Relaxed structures: Ti2Mo2CN

Biaxial strain was applied to Ti2Mo2CN in the (100) plane. Positive strain is tensile. Indices refer to the conventional cell of the ordered crystal (I-4m2). The atoms and the rest of the lattice relaxed, so that the only stress is the imposed one.

Ti2Mo2CN (I-4m2), -1.2% biaxial strain in the (100) plane, relaxed in PBE:
{"group": "Imm2", "cell": {"a": 4.186, "b": 4.271, "c": 8.425}, "sites": [["C", "2b", 0, 0.5, 0.749], ["Mo", "2b", 0, 0.5, 0.5119], ["Mo", "2b", 0, 0.5, 0.9865], ["N", "2a", 0, 0, 0.5004], ["Ti", "2a", 0, 0, 0.2581], ["Ti", "2a", 0, 0, 0.7441]]}

Ti2Mo2CN (I-4m2), +1.2% biaxial strain in the (100) plane, relaxed in PBE:
{"group": "Imm2", "cell": {"a": 4.209, "b": 4.288, "c": 8.63}, "sites": [["C", "2b", 0, 0.5, 0.7492], ["Mo", "2b", 0, 0.5, 0.5162], ["Mo", "2b", 0, 0.5, 0.9825], ["N", "2a", 0, 0, 0.5004], ["Ti", "2a", 0, 0, 0.2623], ["Ti", "2a", 0, 0, 0.7395]]}

Ti2Mo2CN (I-4m2), +2.4% biaxial strain in the (100) plane, relaxed in PBE:
{"group": "Imm2", "cell": {"a": 4.185, "b": 4.339, "c": 8.732}, "sites": [["C", "2b", 0, 0.5, 0.7485], ["Mo", "2b", 0, 0.5, 0.5176], ["Mo", "2b", 0, 0.5, 0.9801], ["N", "2a", 0, 0, 0.5008], ["Ti", "2a", 0, 0, 0.2649], ["Ti", "2a", 0, 0, 0.7382]]}

Ti2Mo2CN (I-4m2), +2.4% biaxial strain in the (100) plane, other dimensions held, relaxed in PBE:
{"group": "Imm2", "cell": {"a": 4.237, "b": 4.339, "c": 8.732}, "sites": [["C", "2b", 0, 0.5, 0.749], ["Mo", "2b", 0, 0.5, 0.5183], ["Mo", "2b", 0, 0.5, 0.9802], ["N", "2a", 0, 0, 0.5005], ["Ti", "2a", 0, 0, 0.2647], ["Ti", "2a", 0, 0, 0.7373]]}
